Relaxed structures: Na2GeSe3

In Na2GeSe3, one Se atom in 12 (site 2 of 3) was replaced by P or S. All runs used one cell of 24 atoms, in which the atoms and the lattice relaxed.

Na2GeSe3 (P21/c), relaxed in HISS:
{"group": "P2_1/c", "cell": {"a": 7.163, "b": 16.236, "c": 6.066, "beta": 113.35}, "sites": [["Ge", "4e", 0.4597, 0.1722, 0.6521], ["Na", "4e", 0.0565, 0.1688, 0.023], ["Na", "4e", 0.2858, 0.5255, 0.1662], ["Se", "4e", 0.1195, 0.1461, 0.5534], ["Se", "4e", 0.3166, 0.5667, 0.6676], ["Se", "4e", 0.4619, 0.6926, 0.191]]}

P substituting for Se (site 2 of 3) in Na2GeSe3 (P21/c), 1 in 12, spin-polarized, relaxed in HSE06:
24
Lattice="-2.4034 -0.0831 5.5837 7.1529 0.0707 0.1087 0.1678 16.265 -0.1727" pbc="T T T"
Na 0.316 2.748 0.158
Se 0.633 5.776 0.342
Na 1.667 8.582 0.793
Se 2.04 15.156 0.804
Ge 2.849 5.364 0.911
Se 3.124 11.219 0.981
Se 3.062 3.141 1.752
Ge 3.243 13.46 1.839
Na 4.295 0.412 1.897
Se 3.976 7.089 1.983
Se 5.466 13.927 2.35
Na 5.877 10.942 2.467
Na -0.925 5.35 2.962
Se -0.525 2.329 3.118
Na 0.61 15.804 3.563
Ge 1.68 2.783 3.685
P 0.827 9.231 3.671
Se 1.949 13.165 3.834
Se 1.821 5.011 4.549
Ge 2.074 10.876 4.576
Se 2.882 1.076 4.692
Na 3.106 7.674 4.881
Se 4.313 10.446 5.109
Na 4.648 13.471 5.319

P substituting for Se (site 2 of 3) in Na2GeSe3 (P21/c), 1 in 12, spin-polarized, relaxed in PBEsol:
24
Lattice="-2.3379 -0.1367 5.5183 6.9528 0.1096 0.1047 0.2544 16.1119 -0.2885" pbc="T T T"
Na 0.379 2.692 0.209
Se 0.588 5.684 0.355
Na 1.636 8.504 0.65
Se 1.99 15.121 0.669
Se 3.003 11.134 0.777
Ge 2.82 5.366 0.952
Ge 3.175 13.37 1.659
Se 3.142 3.145 1.787
Na 4.231 0.384 1.856
Se 3.881 7.153 2.021
Se 5.415 13.773 2.196
Na 5.763 10.818 2.257
Na -0.849 5.327 2.981
Se -0.504 2.327 3.094
Na 0.639 15.668 3.415
P 0.808 8.976 3.483
Se 1.834 12.989 3.618
Ge 1.716 2.714 3.682
Ge 2.033 10.675 4.31
Se 1.902 4.95 4.548
Se 2.905 0.958 4.638
Na 3.055 7.622 4.893
Se 4.299 10.336 4.871
Na 4.568 13.329 5.092

P substituting for Se (site 2 of 3) in Na2GeSe3 (P21/c), 1 in 12, spin-polarized, relaxed in r2SCAN:
24
Lattice="-2.4054 -0.0944 5.5766 7.0967 0.0663 0.0817 0.1593 16.0992 -0.2117" pbc="T T T"
Na 0.349 2.687 0.171
Se 0.614 5.709 0.336
Na 1.629 8.509 0.749
Se 1.993 15.061 0.747
Ge 2.838 5.333 0.907
Se 3.058 11.105 0.903
Se 3.067 3.106 1.748
Ge 3.181 13.347 1.772
Na 4.295 0.419 1.888
Se 3.947 7.072 1.98
Se 5.413 13.778 2.292
Na 5.785 10.795 2.388
Na -0.907 5.321 2.969
Se -0.536 2.297 3.107
Na 0.554 15.621 3.506
P 0.779 9.048 3.608
Ge 1.677 2.72 3.676
Se 1.87 13.011 3.753
Se 1.816 4.955 4.539
Ge 2.01 10.712 4.493
Se 2.869 1.002 4.676
Na 3.091 7.573 4.872
Se 4.26 10.325 5.035
Na 4.555 13.345 5.24

P substituting for Se (site 2 of 3) in Na2GeSe3 (P21/c), 1 in 12, spin-polarized, relaxed in HISS:
24
Lattice="-2.3861 -0.0809 5.5669 7.1266 0.0622 0.1191 0.1484 16.1759 -0.1748" pbc="T T T"
Na 0.287 2.727 0.141
Se 0.629 5.739 0.334
Na 1.639 8.545 0.797
Se 2.037 15.065 0.825
Ge 2.83 5.324 0.895
Se 3.108 11.163 0.997
Se 3.032 3.12 1.735
Na 4.307 0.425 1.9
Ge 3.227 13.381 1.857
Se 3.949 7.036 1.96
Se 5.436 13.845 2.361
Na 5.857 10.871 2.486
Na -0.941 5.325 2.936
Se -0.526 2.316 3.1
Na 0.572 15.696 3.558
Ge 1.666 2.768 3.659
P 0.84 9.186 3.668
Se 1.945 13.088 3.84
Se 1.805 4.972 4.526
Ge 2.066 10.824 4.59
Se 2.854 1.072 4.664
Na 3.114 7.608 4.861
Se 4.288 10.39 5.114
Na 4.642 13.4 5.33

S substituting for Se (site 2 of 3) in Na2GeSe3 (P21/c), 1 in 12, relaxed in HSE06:
24
Lattice="-2.467 -0.0065 5.5588 7.1803 0.036 0.0405 0.0835 16.2783 0.0174" pbc="T T T"
Na 0.324 2.784 0.121
Se 0.696 5.808 0.296
Ge 2.903 5.365 0.856
Se 1.943 15.184 0.945
Na 1.632 8.596 1.014
Se 2.977 11.247 1.127
Se 3.073 3.141 1.714
Na 4.286 0.413 1.882
Se 4.077 7.087 1.873
Ge 3.129 13.475 1.973
Se 5.337 13.917 2.541
Na 5.771 10.901 2.741
Na -0.896 5.39 2.911
Se -0.542 2.377 3.067
Ge 1.668 2.808 3.632
S 0.783 9.337 3.748
Na 0.503 15.87 3.717
Se 1.726 13.153 3.895
Se 1.845 5.029 4.5
Na 3.03 7.769 4.647
Se 2.853 1.097 4.655
Ge 1.886 10.926 4.747
Se 4.101 10.498 5.314
Na 4.456 13.52 5.484

S substituting for Se (site 2 of 3) in Na2GeSe3 (P21/c), 1 in 12, relaxed in PBEsol:
24
Lattice="-2.4145 -0.0048 5.4916 7.0118 0.0384 0.0328 0.0876 16.1618 0.0247" pbc="T T T"
Na 0.343 2.752 0.133
Se 0.663 5.739 0.279
Ge 2.889 5.354 0.845
Se 1.836 15.158 0.947
Na 1.563 8.506 0.972
Se 2.8 11.172 1.128
Se 3.112 3.118 1.688
Se 4.045 7.113 1.839
Na 4.229 0.385 1.852
Ge 3.007 13.415 1.955
Se 5.234 13.798 2.527
Na 5.604 10.816 2.691
Na -0.84 5.364 2.89
Se -0.554 2.386 3.017
Ge 1.675 2.756 3.587
S 0.702 9.202 3.714
Na 0.444 15.788 3.683
Se 1.572 13.065 3.859
Se 1.917 4.987 4.442
Se 2.845 1.009 4.59
Na 3 7.741 4.584
Ge 1.788 10.825 4.696
Se 4.022 10.456 5.262
Na 4.319 13.441 5.407

S substituting for Se (site 2 of 3) in Na2GeSe3 (P21/c), 1 in 12, relaxed in r2SCAN:
24
Lattice="-2.4689 -0.0041 5.5518 7.1262 0.0335 0.014 0.078 16.1127 0.0217" pbc="T T T"
Na 0.353 2.728 0.124
Se 0.689 5.748 0.283
Ge 2.905 5.336 0.842
Se 1.891 15.087 0.937
Na 1.588 8.515 0.993
Se 2.91 11.13 1.118
Se 3.077 3.104 1.699
Na 4.282 0.421 1.867
Se 4.068 7.067 1.857
Ge 3.067 13.366 1.962
Se 5.284 13.777 2.528
Na 5.676 10.763 2.71
Na -0.865 5.363 2.91
Se -0.552 2.354 3.051
Ge 1.667 2.752 3.615
S 0.73 9.19 3.739
Na 0.444 15.698 3.705
Se 1.657 13.023 3.881
Se 1.851 4.981 4.481
Se 2.841 1.031 4.636
Na 3.025 7.678 4.629
Ge 1.823 10.79 4.733
Se 4.047 10.393 5.298
Na 4.365 13.41 5.452

S substituting for Se (site 2 of 3) in Na2GeSe3 (P21/c), 1 in 12, relaxed in HISS:
24
Lattice="-2.4476 -0.0058 5.5386 7.1445 0.035 0.0496 0.0814 16.1912 0.0188" pbc="T T T"
Na 0.311 2.759 0.11
Se 0.694 5.769 0.29
Ge 2.887 5.331 0.847
Na 1.61 8.565 1.012
Se 1.947 15.1 0.961
Se 2.962 11.194 1.131
Se 3.058 3.13 1.71
Na 4.287 0.426 1.881
Se 4.045 7.045 1.858
Ge 3.116 13.398 1.983
Se 5.309 13.837 2.546
Na 5.757 10.836 2.754
Na -0.903 5.367 2.888
Se -0.532 2.369 3.053
Ge 1.663 2.797 3.614
Na 0.484 15.77 3.709
S 0.795 9.293 3.753
Se 1.725 13.078 3.892
Se 1.838 4.996 4.484
Se 2.832 1.094 4.631
Na 3.035 7.715 4.634
Ge 1.883 10.874 4.747
Se 4.082 10.448 5.31
Na 4.453 13.456 5.486
